Computed properties of Sc5Ti3As8 (Cm)

This crystal was derived from ScAs (P63/mmc) by replacing 37.5% of the Sc by Ti in an ordered pattern.

Method
The geometry is from r2SCAN (VASP, 450 eV cutoff) under symmetry constraints. Values from PBEsol (Quantum ESPRESSO) and the machine-learned potential PET-MAD-S 1.6 follow a separate relaxation.

Computing times, on virtual CPUs of a shared Intel Xeon server
Method | k-points | One run
r2SCAN (VASP) | 7×7×7 | not given
PBEsol (Quantum ESPRESSO) | 7×7×7 | 13 min on 16 CPUs
PET-MAD-S 1.6 | n/a | under 1 s on 1 CPU
One run is the wall time to compute the 16-atom cell from scratch, at fixed geometry with those k-points, plus any analysis of its bands, orbitals and charges, which differs between methods.

The density of states is a broadened average over interpolated bands, and can be 20% or more from the value at the Fermi level itself.

Properties
Property | r2SCAN | PBEsol | PET-MAD-S 1.6
Formation energy (eV/atom) | −1.344 | −1.196 | −1.335
Volume per atom (Å³) | 19.45 | 18.79 | 19.53
Bulk modulus (GPa) | n/a | n/a | 91
Density of states within 0.4 eV of E_F (states/eV per atom) | 0.44 | 0.45 | n/a

It has no band gap in r2SCAN, and the states at the Fermi level are mainly Ti d and Sc d.

Stability
At 0 K, PET-MAD-S 1.6 finds no imaginary vibration in a supercell of 64 atoms. Its r2SCAN energy of mixing from ScAs and TiAs in the P63/mmc structure is +40 meV/atom.

Structure
The crystal is monoclinic (Cm). Its primitive cell in POSCAR format:
Sc5Ti3As8
1.0
-3.7756 0 0
0 6.5393 0.0033
1.8878 -3.2761 -12.6035
Sc Ti As
5 3 8
Direct
0.69 0.0228 0.3799
0.1887 0.5206 0.3774
0.3126 0.9809 0.6252
0.9385 0.607 0.877
0.0597 0.3926 0.1194
0.8119 0.4787 0.6237
0.4413 0.1068 0.8826
0.5578 0.8931 0.1156
0.9991 0.9996 0.9982
0.4992 0.4999 0.9985
0.7516 0.7442 0.5033
0.2535 0.2605 0.507
0.8781 0.2093 0.7561
0.3739 0.7075 0.7478
0.1211 0.7966 0.2422
0.623 0.28 0.2459